SrHfZnCd3Sb4 (Pm)

SrHfZnCd3Sb4 was modelled from SrZrZn4Sb4 (P2/m; itself made from EuCd2Sb2 by substitution) by replacing Zr by Hf, then replacing 75% of the Zn by Cd in an ordered pattern.

Structure relaxed by PBEsol in the program VASP. Also run on that structure: LAK (VASP). Relaxed separately: the machine-learned potential MACE-MPA-0.

Computing times, on virtual CPUs of a shared server
Method | k-points | One run
PBEsol (VASP) | 5×6×4 | 4.8 min on 1 CPU
LAK (VASP) | 5×6×4 | 7.8 min on 4 CPUs
MACE-MPA-0 | n/a | under 1 s on 1 CPU
One run is the wall time to compute the 10-atom cell from scratch, at fixed geometry with those k-points, plus any analysis of its bands, orbitals and charges, which differs between methods.

The density of states is a broadened average over interpolated bands, and can be 20% or more from the value at the Fermi level itself. The k-mesh alone can make changes of about 3% in the density of states, so its trend here is hardly resolved.

{"space_group": "Pm (No. 6)", "abc_angstrom": [7.038, 4.971, 7.287], "angles": [90, 91.01, 90], "sites": [["Cd", "1a", 0.4756, 0, 0.8781], ["Cd", "1b", 0.7011, 0.5, 0.7766], ["Cd", "1b", 0.3003, 0.5, 0.1829], ["Zn", "1a", 0.5542, 0, 0.2571], ["Sr", "1a", 0.9936, 0, 0.9858], ["Hf", "1b", 0.0076, 0.5, 0.4769], ["Sb", "1a", 0.7676, 0, 0.5691], ["Sb", "1b", 0.2709, 0.5, 0.785], ["Sb", "1b", 0.7228, 0.5, 0.1763], ["Sb", "1a", 0.2064, 0, 0.4123]]}

Formation energy (eV/atom): PBEsol gives −0.215, MACE-MPA-0 gives −0.239
Volume per atom (Å³): PBEsol gives 25.49, MACE-MPA-0 gives 26.85
Bulk modulus (GPa): MACE-MPA-0 gives 46
Density of states within 0.4 eV of E_F (states/eV per atom): PBEsol gives 0.37, LAK gives 0.31

It has no band gap in PBEsol, and the states at the Fermi level are mainly Hf d and Sb p.

At 0 K, MACE-MPA-0 finds a vibration that is very soft or unstable.